Computed properties of CaIrCuSi2 (I-4m2)

This crystal was built from CaNiCuSi2 (I-4m2) by replacing Ni by Ir.

The geometry is from r2SCAN (our DFT code, 500 eV cutoff) under symmetry constraints. Values from the hybrid HSE06 (our DFT code) follow a separate relaxation.

Computing times, on virtual CPUs of a shared AMD EPYC server
Method | k-points | One run
r2SCAN (our DFT code) | 9×9×9 | 43 s on 1 CPU
SCAN (GPAW) | 9×9×9 | not given
HSE06 (our DFT code) | 7×7×7 | 61 s on 2 CPUs
One run is the wall time to compute the 5-atom cell from scratch, at fixed geometry with those k-points, plus any analysis of its bands, orbitals and charges, which differs between methods.

The plasma energy is the unscreened one, from the bands' slopes on the Fermi surface, which was sampled on a fine grid of its own, and not on the k-mesh. It is not the plasmon's energy, which is shifted by transitions between bands. Among metals that have been measured, Drude fits to optical data mostly come within 10% of such values for simple and noble metals. They are up to about 40% lower for transition metals and their compounds, and lower still for strongly correlated ones. The mean over directions is a root mean square. Spin-orbit coupling can matter with Ir: in tests on metals with 5d elements, it lowered the plasma energy by 5% typically and 17% at most. The resistivity is only the part that phonons cause in a perfect, ordered crystal, by the Boltzmann equation with harmonic phonons and no thermal expansion. In tests, half of 74 compounds measured 1.1 to 2 times r2SCAN's value, or 1.2 to 2.1 times PBEsol's, in part from their defects. A quarter measured more, carbides often several times as much, and a few about a third less than was computed. Spin-orbit coupling is left out, and can matter with Ir: in tests with Ta, W, Re, Ir and Pt, leaving it out put the resistivity 4 to 36% low. The mean over directions is the inverse of the mean conductivity, and is near a polycrystal's value. HSE06 tends to make a metal's bands too wide and its moments too large, so a GGA is often nearer to measurement.

Property | Method and value
Formation energy (eV/atom) | r2SCAN gives −0.659, HSE06 gives −0.624
Volume per atom (Å³) | r2SCAN gives 16.40, HSE06 gives 16.48
Resistivity from phonons at 300 K (mean over directions), in μΩ cm | r2SCAN gives 14.0
Drude plasma energy (mean over directions), in eV | r2SCAN gives 5.17

It has no band gap in r2SCAN. It has none in HSE06 either.

At 0 K, r2SCAN finds no imaginary vibration in a supercell of 320 atoms.

The crystal is tetragonal (I-4m2). Its primitive cell in JSON:
{"lattice_angstrom": [[-4.0568, 0.0, 0.0], [0.0, 4.0568, 0.0], [2.0284, -2.0284, -4.9816]], "species": ["Si", "Si", "Ca", "Ir", "Cu"], "fractional": [[0.6233, 0.6233, 0.2465], [0.3767, 0.3767, 0.7535], [0.0, 0.0, 0.0], [0.25, 0.75, 0.5], [0.75, 0.25, 0.5]]}